Relaxed structures: Zr5RuFe4

Films of Zr5RuFe4 with (101) faces were cut to different thicknesses. Each has the bulk's composition, and bare surfaces. Indices refer to the conventional cell of the ordered crystal (P4/mmm). On the cubic axes of the simpler crystal in which Fe and Ru aren't told apart, (101) is of the type {510}. The in-plane lattice was held at the bulk's, and all atoms relaxed.

The (101) surface of Zr5RuFe4 (P4/mmm), 6.2 Å film, spin-polarized, relaxed in PBEsol:
20
Lattice="16.0253 0 0 0 3.1544 0 0 0 18.5743" pbc="T T F"
Zr 9.15 0 6.616
Fe 1.471 1.577 6.83
Zr 12.327 0 7.027
Fe 3.899 1.577 7.016
Zr 15.483 0 7.748
Ru 7.598 1.577 7.897
Fe 10.577 1.577 8.092
Zr 2.437 0 8.592
Zr 5.508 0 8.706
Fe 13.618 1.577 8.799
Fe 0.545 1.577 9.775
Zr 8.655 0 9.868
Zr 11.726 0 9.982
Fe 3.586 1.577 10.482
Ru 6.564 1.577 10.677
Zr 14.705 0 10.826
Zr 1.836 0 11.547
Fe 10.263 1.577 11.558
Fe 12.692 1.577 11.744
Zr 5.013 0 11.958

The (101) surface of Zr5RuFe4 (P4/mmm), 6.2 Å film, spin-polarized, relaxed in r2SCAN:
20
Lattice="16.5042 0 0 0 3.2194 0 0 0 18.5743" pbc="T T F"
Fe 1.426 1.61 6.543
Zr 9.394 0 6.675
Fe 4.179 1.61 6.935
Zr 12.62 0 7.213
Zr 15.89 0 7.732
Ru 7.794 1.61 7.864
Fe 10.78 1.61 8.29
Zr 2.519 0 8.352
Zr 5.712 0 8.715
Fe 14.008 1.61 8.902
Fe 0.578 1.61 9.672
Zr 8.874 0 9.859
Zr 12.067 0 10.222
Fe 3.805 1.61 10.284
Ru 6.792 1.61 10.711
Zr 15.2 0 10.842
Zr 1.965 0 11.362
Fe 10.407 1.61 11.639
Zr 5.192 0 11.899
Fe 13.16 1.61 12.031

The (101) surface of Zr5RuFe4 (P4/mmm), 9.3 Å film, spin-polarized, relaxed in PBEsol:
30
Lattice="16.0253 0 0 0 3.1544 0 0 0 21.667" pbc="T T F"
Zr 9.177 0 6.548
Fe 1.529 1.577 6.732
Fe 4.07 1.577 7.096
Zr 12.328 0 7.178
Zr 15.506 0 7.718
Ru 7.562 1.577 7.736
Fe 10.543 1.577 8.253
Zr 2.471 0 8.513
Zr 5.561 0 8.814
Fe 13.572 1.577 8.847
Fe 0.542 1.577 9.611
Zr 8.689 0 9.661
Zr 11.757 0 10.152
Fe 3.691 1.577 10.262
Zr 14.783 0 10.833
Ru 6.771 1.577 10.833
Fe 9.85 1.577 11.405
Zr 1.784 0 11.515
Zr 4.852 0 12.006
Fe 13 1.577 12.055
Fe 15.995 1.577 12.82
Zr 7.98 0 12.853
Zr 11.071 0 13.154
Fe 2.999 1.577 13.414
Zr 14.061 0 13.949
Ru 5.98 1.577 13.931
Zr 1.213 0 14.489
Fe 9.472 1.577 14.571
Fe 12.012 1.577 14.935
Zr 4.364 0 15.119

The (101) surface of Zr5RuFe4 (P4/mmm), 12.4 Å film, spin-polarized, relaxed in PBEsol:
40
Lattice="16.0253 0 0 0 3.1544 0 0 0 24.7597" pbc="T T F"
Zr 9.199 0 6.53
Fe 1.556 1.577 6.714
Fe 4.076 1.577 7.072
Zr 12.344 0 7.205
Zr 15.527 0 7.715
Ru 7.579 1.577 7.721
Fe 10.552 1.577 8.265
Zr 2.486 0 8.511
Zr 5.566 0 8.802
Fe 13.574 1.577 8.86
Zr 8.712 0 9.628
Fe 0.548 1.577 9.603
Zr 11.759 0 10.194
Fe 3.708 1.577 10.271
Zr 14.783 0 10.816
Ru 6.769 1.577 10.802
Fe 9.904 1.577 11.447
Zr 1.797 0 11.515
Zr 4.878 0 12.015
Fe 12.963 1.577 12.053
Zr 8.043 0 12.744
Fe 15.983 1.577 12.707
Zr 11.124 0 13.244
Fe 3.017 1.577 13.313
Zr 14.163 0 13.944
Ru 6.151 1.577 13.958
Fe 9.213 1.577 14.489
Zr 1.162 0 14.566
Zr 4.208 0 15.132
Fe 12.373 1.577 15.157
Fe 15.372 1.577 15.9
Zr 7.354 0 15.957
Zr 10.435 0 16.249
Fe 2.368 1.577 16.495
Zr 13.419 0 17.044
Ru 5.341 1.577 17.038
Zr 0.577 0 17.555
Fe 8.844 1.577 17.688
Fe 11.364 1.577 18.045
Zr 3.722 0 18.23

The (101) surface of Zr5RuFe4 (P4/mmm), 12.4 Å film, spin-polarized, relaxed in r2SCAN (doubtful):
40
Lattice="16.5042 0 0 0 3.2194 0 0 0 24.7597" pbc="T T F"
Zr 9.408 0 6.528
Fe 1.51 1.61 6.476
Fe 4.376 1.61 6.992
Zr 12.629 0 7.19
Zr 15.929 0 7.65
Ru 7.809 1.61 7.734
Fe 10.808 1.61 8.248
Zr 2.592 0 8.294
Zr 5.81 0 8.786
Fe 13.949 1.61 8.832
Fe 0.566 1.61 9.459
Zr 8.973 0 9.657
Fe 3.888 1.61 10.121
Zr 12.076 0 10.242
Zr 15.214 0 10.786
Ru 6.994 1.61 10.81
Zr 1.893 0 11.379
Fe 10.17 1.61 11.533
Zr 5.052 0 11.977
Fe 13.33 1.61 12.11
Fe 16.481 1.61 12.649
Zr 8.255 0 12.783
Fe 3.137 1.61 13.227
Zr 11.414 0 13.381
Ru 6.313 1.61 13.949
Zr 14.597 0 13.974
Zr 1.231 0 14.517
Fe 9.419 1.61 14.638
Zr 4.334 0 15.103
Fe 12.741 1.61 15.3
Fe 15.862 1.61 15.927
Zr 7.497 0 15.974
Zr 10.715 0 16.465
Fe 2.499 1.61 16.512
Ru 5.498 1.61 17.026
Zr 13.882 0 17.11
Zr 0.678 0 17.57
Fe 8.931 1.61 17.768
Zr 3.899 0 18.232
Fe 11.797 1.61 18.283
